Mg2NbGeO6 (R3)

This crystal was modelled from Mg2TiGeO6 (R3; itself made from MgTiO3 by substitution) by replacing Ti by Nb.

PBE: plane-wave DFT (VASP), gave the structure
MACE-MPA-0: machine-learned potential, relaxed for itself

Computing times, on virtual CPUs of a shared server
Method | k-points | One run
PBE (VASP) | 8×8×8 | 4.7 min on 1 CPU
MACE-MPA-0 | n/a | under 1 s on 1 CPU
One run is the wall time to compute the 10-atom cell from scratch, at fixed geometry with those k-points, plus any analysis of its bands, orbitals and charges, which differs between methods.

A machine-learned potential finds that this structure, once disturbed, distorts and gains at least 34 meV per atom. The density of states is a broadened average over interpolated bands, and can be 20% or more from the value at the Fermi level itself.

The crystal is trigonal, R3 (No. 146, hexagonal axes), with a = 5.232 Å, c = 14.101 Å. Its sites are O 9b (0.3211, 0.3019, 0.2500), 9b (0.3594, 0.0368, 0.0865); Mg 3a (0, 0, 0.6458), 3a (0, 0, 0.3521); Nb 3a (0, 0, 0.8573); Ge 3a (0, 0, 0.1353).

Formation energy (eV/atom): PBE gives −2.325, MACE-MPA-0 gives −2.444
Volume per atom (Å³): PBE gives 11.14, MACE-MPA-0 gives 10.83
Bulk modulus (GPa): MACE-MPA-0 gives 134
Density of states at E_F (states/eV per atom): PBE gives 0.46

It has no band gap in PBE, and the states at the Fermi level are mainly O p, Nb d and Ge s.

At 0 K, MACE-MPA-0 finds no imaginary vibration in a supercell of 80 atoms.